ZrSnS4 (Imma)

The starting structure is that of SnS2 (Fd-3m), with 1/2 of the Sn replaced by Zr in one ordered arrangement.

Method
VASP relaxed the cell in PBEsol, with PBE PAW potentials (S, Zr_sv, Sn_d), a 450 eV cutoff, Gaussian smearing of 0.02 eV. That geometry also served for the hybrid HSE06@PBE (GPAW). A copy was also relaxed with the machine-learned potential PET-OMAD-S.

Computing times, on virtual CPUs of a shared server
Method | k-points | One run
PBEsol (VASP) | 5×5×5 | not given
GLLB-SC (GPAW) | 5×5×5 | 6.4 min on 2 CPUs
HSE06@PBE (GPAW) | 3×3×3 | 4.4 min on 4 CPUs
PET-OMAD-S | n/a | under 1 s on 1 CPU
One run is the wall time to compute the 12-atom cell from scratch, at fixed geometry with those k-points, plus any analysis of its bands, orbitals and charges, which differs between methods.

The HSE06@PBE k-mesh misses a band edge, which was reached by a step of 0.11 eV along the PBEsol bands. The formation energy's elemental references include the S8 molecule.

Structure
The crystal is orthorhombic (Imma). Its primitive cell in fractional coordinates:
a, b, c = 7.34, 7.34, 7.34 Å; α, β, γ = 120.64°, 120.48°, 89.03°
S 0.2513 0.2553 0.504
S 0.2561 0.751 0.5052
S 0.7458 0.751 0.9948
S 0.2513 0.7473 0.996
S 0.7487 0.7447 0.496
S 0.7439 0.249 0.4948
S 0.2542 0.249 0.0052
S 0.7487 0.2527 0.004
Zr 0.5 0 0
Zr 0.5 0.5 0.5
Sn 0.5 0.5 0
Sn 0 0.5 0.5

Stability
At 0 K, PET-OMAD-S finds no imaginary vibration at the zone centre.

Properties
Method | Band gap (eV) | Formation energy (eV/atom) | Volume per atom (Å³) | Bulk modulus (GPa)
PBEsol | 0.32 | −0.933 | 23.10 | n/a
HSE06@PBE | 1.18 | n/a | n/a | n/a
PET-OMAD-S | n/a | −0.951 | 22.93 | 41

In PBEsol the gap is nearly direct; the valence edge is mainly S p; the conduction edge is mainly S p and Sn s.